Crystal record: Hf2TaMoSi2 (Pmn21)

The starting structure is that of HfMoSi (Pnma), with 1/2 of the Mo replaced by Ta in one ordered arrangement.

The geometry is from r2SCAN (our DFT code, 500 eV cutoff) under symmetry constraints. Single-point runs followed with the hybrid HSE06 (our DFT code). Values from PBEsol (our DFT code) and the machine-learned potential PET-OMAD-S follow a separate relaxation.

Computing times, on virtual CPUs of a shared AMD EPYC server
Method | k-points | One run
r2SCAN (our DFT code) | 9×5×4 | 2.5 min on 1 CPU
r2SCAN (GPAW) | 9×5×4 | not given
PBEsol (our DFT code) | 9×5×4 | 97 s on 1 CPU
r2SCAN+SOC (our DFT code) | 9×5×4 | 2.4 min on 4 CPUs
HSE06 (our DFT code) | 9×5×4 | 2.1 min on 8 CPUs
PET-OMAD-S | n/a | under 1 s on 1 CPU
One run is the wall time to compute the 12-atom cell from scratch, at fixed geometry with those k-points, plus any analysis of its bands, orbitals and charges, which differs between methods.

HSE06 tends to make a metal's bands too wide and its moments too large, so a GGA is often nearer to measurement. The density of states is a broadened average over interpolated bands, and can be 20% or more from the value at the Fermi level itself.

The crystal is orthorhombic (Pmn21). Its primitive cell in POSCAR format:
Hf2TaMoSi2
1.0
3.5251 0 0
0 6.9444 0
0 0 8.3075
Si Mo Hf Ta
4 2 4 2
Direct
0.5 0.4951 0.3613
0 0.0058 0.6418
0.5 0.9942 0.1418
0 0.5049 0.8613
0 0.3861 0.5604
0.5 0.6139 0.0604
0.5 0.705 0.6645
0 0.7914 0.3319
0.5 0.2086 0.8319
0 0.295 0.1645
0.5 0.1216 0.44
0 0.8784 0.94

Property | Method and value
Formation energy (eV/atom) | r2SCAN gives −0.780, PBEsol gives −0.780, PET-OMAD-S gives −0.763
Volume per atom (Å³) | r2SCAN gives 16.95, PBEsol gives 16.67, PET-OMAD-S gives 16.71
Bulk modulus (GPa) | PBEsol gives 191, PET-OMAD-S gives 170
Density of states within 0.4 eV of E_F (states/eV per atom) | r2SCAN gives 0.26, HSE06 gives 0.20, PBEsol gives 0.30
Shear modulus (GPa) | PBEsol gives 116, PET-OMAD-S gives 105
Debye temperature from elasticity (K) | PBEsol gives 411, PET-OMAD-S gives 392

It has no band gap in r2SCAN, and the states at the Fermi level are mainly Hf d and Ta d. It has none in HSE06 either.

At 0 K, PBEsol finds no imaginary vibration at the zone centre.